Monoclinic Cs3TbV2O8 from first principles

The starting structure is that of K3NdV2O8 (P21/m), with Nd replaced by Tb, and K replaced by Cs.

VASP relaxed the atoms and the lattice in PBE+U, with PBE PAW potentials (O, V_pv, Cs_sv, Tb_3), a 520 eV cutoff, Gaussian smearing of 0.05 eV, U = 3.25 eV on V d and 3×4×2 k-points along the computed cell's own vectors. r2SCAN was run once at that geometry, with no U, from the same starting spins. The spins are collinear and spin–orbit coupling is left out, so no moment has an orbital part. An atom's moment is the part within a sphere round it, so the atoms' moments needn't add up to the cell's.

Computing times, on virtual CPUs of a shared Intel Xeon server
Method | k-points | Work | Runs | Total CPU time
PBE+U (VASP) | 3×4×2 | 1 cell of 28 atoms, relaxed | 4 | 3.3 h
r2SCAN (VASP) | 3×4×2 | 1 cell of 28 atoms, fixed geometry | 1 | 91 min
A total includes any relaxation, mostly from another method's geometry, and further runs for band edges, spin states, other properties or references, whose cells and meshes can differ.

The atoms moved far, or the cell changed much in shape, as it relaxed. So its bonds may not be those of the starting structure. The 4f electrons of Tb are frozen in the core, as in Tb³⁺, so no computed moment includes theirs. By Hund's rules the free ion has 9 μB, from spin and orbit together, and a crystal's field can lower that. The PBE+U formation energy is against the pure elements, each relaxed by the same method but with no U on V. It includes the fitted corrections of Wang et al. (2021) that the Materials Project uses: −0.687 eV for each O and −1.700 eV for each V. In a test on known compounds, such values lay typically 0.05 eV per atom from measured enthalpies, and over 0.18 in one case of ten. It doesn't show whether the crystal is stable against other compounds.

Net spin moment of the 28-atom cell, without the 4f electrons of Tb: PBE+U gives 0.00 μB, r2SCAN gives 0.01 μB
Formation energy: PBE+U gives −2.720 eV/atom
Volume: PBE+U gives 20.08 Å³ per atom

In PBE+U the state given has no atom with a moment of 0.1 μB or more, and a gap at the computed k-points. Its spins started with sizes of 3 μB on V. The crystal was first relaxed from a start with parallel spins, and two other patterns of signs were then tried at that geometry. Both ended with much the same moments as the first. An order that wasn't tried may lie lower. The relaxation kept the symmetry of the atoms and their starting spins. Any distortions of under 0.02 Å were then averaged out.

The crystal is monoclinic (P21/m). Its 28-atom cell in JSON:
{"lattice_angstrom": [[8.4972, 0.0, 0.0809], [0.0, 6.1857, 0.0], [-0.0852, 0.0, 10.6939]], "species": ["O", "O", "O", "O", "O", "O", "O", "O", "O", "O", "O", "O", "O", "O", "O", "O", "V", "V", "V", "V", "Cs", "Cs", "Cs", "Cs", "Cs", "Cs", "Tb", "Tb"], "fractional": [[0.3641, 0.4849, 0.6564], [0.6359, 0.9849, 0.3436], [0.6359, 0.5151, 0.3436], [0.3641, 0.0151, 0.6564], [0.6764, 0.75, 0.5772], [0.3236, 0.25, 0.4228], [0.9113, 0.75, 0.3898], [0.0887, 0.25, 0.6102], [0.6645, 0.4854, 0.8403], [0.3355, 0.9854, 0.1597], [0.3355, 0.5147, 0.1597], [0.6645, 0.0146, 0.8403], [0.6453, 0.25, 0.0755], [0.3547, 0.75, 0.9245], [0.9222, 0.25, 0.9342], [0.0778, 0.75, 0.0658], [0.7142, 0.75, 0.4144], [0.2858, 0.25, 0.5856], [0.2768, 0.75, 0.0781], [0.7232, 0.25, 0.9219], [0.7261, 0.75, 0.0877], [0.2739, 0.25, 0.9123], [0.2578, 0.75, 0.4167], [0.7422, 0.25, 0.5833], [0.003, 0.75, 0.7685], [0.997, 0.25, 0.2315], [0.4879, 0.25, 0.2519], [0.5121, 0.75, 0.7481]]}

Spin moments in μB, without the 4f electrons of Tb, in the same order of atoms:
PBE+U: 0.00 0.00 0.00 0.00 0.00 0.00 0.00 0.00 0.00 0.00 0.00 0.00 0.00 0.00 0.00 0.00 0.00 0.00 0.00 0.00 0.00 0.00 0.00 0.00 0.00 0.00 0.00 0.00
r2SCAN: 0.00 0.00 0.00 0.00 0.00 0.00 0.00 0.00 0.00 0.00 0.00 0.00 0.00 0.00 0.00 0.00 0.00 0.00 0.00 0.00 0.00 0.00 0.00 0.00 0.00 0.00 0.00 0.00